Relaxed structures: Ta2GaC

Films of Ta2GaC with (11-20) faces were cut to different thicknesses. Each has the bulk's composition, and bare surfaces. Indices refer to the conventional cell of the ordered crystal (P63/mmc). The in-plane lattice was held at the bulk's, and all atoms relaxed.

The (11-20) surface of Ta2GaC (P63/mmc), 4.6 Å film, relaxed in PBEsol (Quantum ESPRESSO):
24
Lattice="13.4794 0 0 0 5.3574 0 0 0 16.0967" pbc="T T F"
C 0 2.679 6.536
C 6.74 2.679 6.536
Ga 10.11 0.609 6.619
Ta 1.093 0.943 6.581
Ta 5.647 0.943 6.581
Ta 7.833 4.414 6.581
Ta 12.386 4.414 6.581
Ga 3.37 4.749 6.619
C 0 0 8.048
C 6.74 0 8.048
Ga 3.37 1.797 8.048
Ta 8.002 1.769 8.048
Ta 12.217 1.769 8.048
Ta 1.262 3.588 8.048
Ta 5.477 3.588 8.048
Ga 10.11 3.56 8.048
Ga 10.11 0.609 9.478
Ta 1.093 0.943 9.515
Ta 5.647 0.943 9.515
Ta 7.833 4.414 9.515
Ta 12.386 4.414 9.515
Ga 3.37 4.749 9.478
C 0 2.679 9.561
C 6.74 2.679 9.561

The (11-20) surface of Ta2GaC (P63/mmc), 6.2 Å film, relaxed in PBEsol (Quantum ESPRESSO):
32
Lattice="13.4794 0 0 0 5.3574 0 0 0 17.6451" pbc="T T F"
C 0 2.679 6.515
C 6.74 2.679 6.515
Ta 1.089 0.941 6.559
Ta 5.651 0.941 6.559
Ta 7.829 4.417 6.559
Ta 12.39 4.417 6.559
Ga 10.11 0.613 6.781
Ga 3.37 4.744 6.781
Ga 3.37 1.874 7.832
Ga 10.11 3.484 7.832
Ta 7.965 1.775 8.05
Ta 12.254 1.775 8.05
Ta 1.225 3.582 8.05
Ta 5.514 3.582 8.05
C 0 0 8.082
C 6.74 0 8.082
Ta 1.225 0.904 9.595
Ta 5.514 0.904 9.595
C 0 2.679 9.563
C 6.74 2.679 9.563
Ta 7.965 4.454 9.595
Ta 12.254 4.454 9.595
Ga 10.11 0.805 9.814
Ga 3.37 4.552 9.814
Ga 3.37 2.065 10.864
Ga 10.11 3.292 10.864
C 0 0 11.13
C 6.74 0 11.13
Ta 7.829 1.738 11.086
Ta 12.39 1.738 11.086
Ta 1.089 3.619 11.086
Ta 5.651 3.619 11.086

The (11-20) surface of Ta2GaC (P63/mmc), 7.7 Å film, relaxed in PBEsol (Quantum ESPRESSO):
40
Lattice="13.4794 0 0 0 5.3574 0 0 0 19.1935" pbc="T T F"
C 0 2.679 6.48
C 6.74 2.679 6.48
Ga 10.11 0.65 6.648
Ta 1.117 0.953 6.571
Ta 5.623 0.953 6.571
Ta 7.857 4.405 6.571
Ta 12.362 4.405 6.571
Ga 3.37 4.707 6.648
Ga 3.37 1.816 7.906
Ga 10.11 3.541 7.906
Ta 7.969 1.779 8.011
Ta 12.25 1.779 8.011
Ta 1.229 3.579 8.011
Ta 5.511 3.579 8.011
C 0 0 8.066
C 6.74 0 8.066
Ta 1.206 0.9 9.597
Ta 5.534 0.9 9.597
Ga 10.11 0.883 9.597
C 0 2.679 9.597
C 6.74 2.679 9.597
Ga 3.37 4.474 9.597
Ta 7.946 4.458 9.597
Ta 12.273 4.458 9.597
C 0 0 11.127
C 6.74 0 11.127
Ta 7.969 1.779 11.183
Ta 12.25 1.779 11.183
Ta 1.229 3.579 11.183
Ta 5.511 3.579 11.183
Ga 3.37 1.816 11.288
Ga 10.11 3.541 11.288
Ga 10.11 0.65 12.546
Ga 3.37 4.707 12.546
Ta 1.117 0.953 12.623
Ta 5.623 0.953 12.623
Ta 7.857 4.405 12.623
Ta 12.362 4.405 12.623
C 0 2.679 12.714
C 6.74 2.679 12.714
